Crystal record: Y2TiIn2 (Immm)

This crystal was modelled from Y2ScIn2 (Immm) by replacing Sc by Ti. Relaxed with PBEsol (Quantum ESPRESSO) in place of PBEsol (our DFT code), this cell has proportions that differ by 2%, so its geometry is uncertain.

We optimised the atoms and lattice with plane-wave r2SCAN in our DFT code, keeping the symmetry. We then ran the hybrid HSE06 (our DFT code) on the result.

Computing times, on virtual CPUs of a shared AMD EPYC server
Method | k-points | One run
r2SCAN (our DFT code) | 9×9×9 | 2.2 min on 1 CPU
LAK (VASP) | 9×9×9 | not given
TM (VASP) | 9×9×9 | not given
HSE06 (our DFT code) | 7×7×7 | 63 s on 8 CPUs
HSEsol (our DFT code) | 7×7×7 | 84 s on 8 CPUs
PBEsol+DMFT (w2dynamics) | 10×10×10 | not given
One run is the wall time to compute the 5-atom cell from scratch, at fixed geometry with those k-points, plus any analysis of its bands, orbitals and charges, which differs between methods. DMFT's k-points and times are for primitive cells, which can have fewer atoms, and one run covers its bands and all the iterations of its loop.

r2SCAN tends to overstate a metal's moments. The plasma energy is the unscreened one, from the bands' slopes on the Fermi surface, which was sampled on a fine grid of its own, and not on the k-mesh. It is not the plasmon's energy, which is shifted by transitions between bands. Among metals that have been measured, Drude fits to optical data mostly come within 10% of such values for simple and noble metals. They are up to about 40% lower for transition metals and their compounds, and lower still for strongly correlated ones. The mean over directions is a root mean square. HSE06 tends to make a metal's bands too wide and its moments too large, so a GGA is often nearer to measurement. Bulk Y2TiIn2 was computed with parallel spins. At its relaxed geometry under PBEsol, the lower of two antiparallel starts ends about 25 meV per magnetic atom higher, and no other order was tried. That test may not hold for r2SCAN, which finds much larger moments. A review of the runs doubts the spin moment per atom from PBEsol+SOC (VASP), as a missing or small moment may come from starting with too little spin, or none.

The crystal is orthorhombic (Immm). Its primitive cell in extended XYZ format, in Å:
5
Lattice="-2.1917 3.2635 4.5867 2.1917 -3.2635 4.5867 2.1917 3.2635 -4.5867" pbc="T T T"
Ti 2.192 0 0
Y 0 0 2.691
Y 0 0 6.482
In 0 1.8 0
In 0 4.727 0

Method | Formation energy (eV/atom) | Spin moment per atom (μB) | Volume per atom (Å³) | Drude plasma energy (mean over directions), in eV
r2SCAN | −0.431 | 0.44 | 26.25 | 2.42
HSE06 | n/a | 0.45 | n/a | n/a

It has no band gap in r2SCAN, and the states at the Fermi level are mainly Y d and Ti d. It has none in HSE06 or HSEsol either. In Quantum ESPRESSO, PBEsol converged to another spin state. PBEsol+SOC in the program VASP disagrees on the spin moment per atom, giving 0.00 μB. Local-orbital LDA in the program SIESTA disagrees on the spin moment per atom, giving 0.17 μB. Dynamical mean-field theory (PBEsol+DMFT in w2dynamics; U = 3.7 eV and J = 0.57 eV on Ti d) describes the paramagnet at 600 K. Such results depend on U and J. The paramagnet is a Fermi liquid. It has a mass enhancement of 1.3 and unscreened d moments of up to 0.7 μB.

At 0 K, PBEsol in our DFT code finds no imaginary vibration at the zone centre.